Relaxed structures: CuGaSe2

Biaxial strain was applied to CuGaSe2 in the (0001) plane. Positive strain is tensile. The atoms and the rest of the lattice relaxed, so that the only stress is the imposed one.

CuGaSe2 (P63/mmc), -3% biaxial strain in the (0001) plane, relaxed in PBEsol (GPAW):
{"group": "P6_3/mmc", "cell": {"a": 3.675, "c": 14.631}, "sites": [["Cu", "2c", "1/3", "2/3", 0.25], ["Ga", "2a", 0, 0, 0], ["Se", "4f", "1/3", "2/3", 0.0965]]}

CuGaSe2 (P63/mmc), -1.5% biaxial strain in the (0001) plane, relaxed in PBEsol (GPAW):
{"group": "P6_3/mmc", "cell": {"a": 3.732, "c": 14.554}, "sites": [["Cu", "2c", "1/3", "2/3", 0.25], ["Ga", "2a", 0, 0, 0], ["Se", "4f", "1/3", "2/3", 0.0957]]}

CuGaSe2 (P63/mmc), +1.5% biaxial strain in the (0001) plane, relaxed in PBEsol (GPAW):
{"group": "P6_3/mmc", "cell": {"a": 3.846, "c": 14.404}, "sites": [["Cu", "2c", "1/3", "2/3", 0.25], ["Ga", "2a", 0, 0, 0], ["Se", "4f", "1/3", "2/3", 0.0942]]}

CuGaSe2 (P63/mmc), +3% biaxial strain in the (0001) plane, relaxed in PBEsol (GPAW):
{"group": "P6_3/mmc", "cell": {"a": 3.903, "c": 14.328}, "sites": [["Cu", "2c", "1/3", "2/3", 0.25], ["Ga", "2a", 0, 0, 0], ["Se", "4f", "1/3", "2/3", 0.0934]]}

CuGaSe2 (P63/mmc), +3% biaxial strain in the (0001) plane, other dimensions held, relaxed in PBEsol (GPAW):
{"group": "P6_3/mmc", "cell": {"a": 3.903, "c": 14.479}, "sites": [["Cu", "2c", "1/3", "2/3", 0.25], ["Ga", "2a", 0, 0, 0], ["Se", "4f", "1/3", "2/3", 0.0938]]}
